Relaxed structures: BiTeCl

In BiTeCl, every Cl atom was replaced by F, Br or I. Each began in the structure of BiTeCl, and the atoms and the lattice relaxed within its symmetry.

BiTeF (P63mc), relaxed in r2SCAN+D3(BJ) (our DFT code):
{"group": "P6_3mc", "cell": {"a": 4.158, "c": 10.82}, "sites": [["Bi", "2b", "1/3", "2/3", 0.1099], ["F", "2a", 0, 0, 0.0329], ["Te", "2b", "1/3", "2/3", 0.7753]]}

BiTeF (P63mc), relaxed in rVV10 (our DFT code):
{"group": "P6_3mc", "cell": {"a": 4.221, "c": 10.819}, "sites": [["Bi", "2b", "1/3", "2/3", 0.1101], ["F", "2a", 0, 0, 0.0298], ["Te", "2b", "1/3", "2/3", 0.7782]]}

BiTeF (P63mc), relaxed in PBEsol+D3(BJ) (GPAW):
{"group": "P6_3mc", "cell": {"a": 4.088, "c": 10.441}, "sites": [["Bi", "2b", "1/3", "2/3", 0.1099], ["F", "2a", 0, 0, 0.026], ["Te", "2b", "1/3", "2/3", 0.7822]]}

BiTeF (P63mc), relaxed in LDA (SIESTA):
{"group": "P6_3mc", "cell": {"a": 4.133, "c": 10.539}, "sites": [["Bi", "2b", "1/3", "2/3", 0.1094], ["F", "2a", 0, 0, 0.0285], ["Te", "2b", "1/3", "2/3", 0.7802]]}

BiTeBr (P63mc), relaxed in rVV10 (our DFT code):
{"group": "P6_3mc", "cell": {"a": 4.358, "c": 13.053}, "sites": [["Bi", "2b", "1/3", "2/3", 0.1433], ["Br", "2a", 0, 0, 0.4967], ["Te", "2b", "1/3", "2/3", 0.7781]]}

BiTeI (P63mc), relaxed in rVV10 (our DFT code):
{"group": "P6_3mc", "cell": {"a": 4.43, "c": 13.845}, "sites": [["Bi", "2b", "1/3", "2/3", 0.1494], ["I", "2a", 0, 0, 0.4943], ["Te", "2b", "1/3", "2/3", 0.7744]]}

BiTeBr (P63mc), held on the lattice of BiTeCl, relaxed in r2SCAN+D3(BJ) (our DFT code):
{"group": "P6_3mc", "cell": {"a": 4.262, "c": 12.637}, "sites": [["Bi", "2b", "1/3", "2/3", 0.1429], ["Br", "2a", 0, 0, 0.4961], ["Te", "2b", "1/3", "2/3", 0.779]]}

BiTeBr (P63mc), held on the lattice of BiTeCl, relaxed in rVV10 (our DFT code):
{"group": "P6_3mc", "cell": {"a": 4.331, "c": 12.414}, "sites": [["Bi", "2b", "1/3", "2/3", 0.1435], ["Br", "2a", 0, 0, 0.4912], ["Te", "2b", "1/3", "2/3", 0.7834]]}
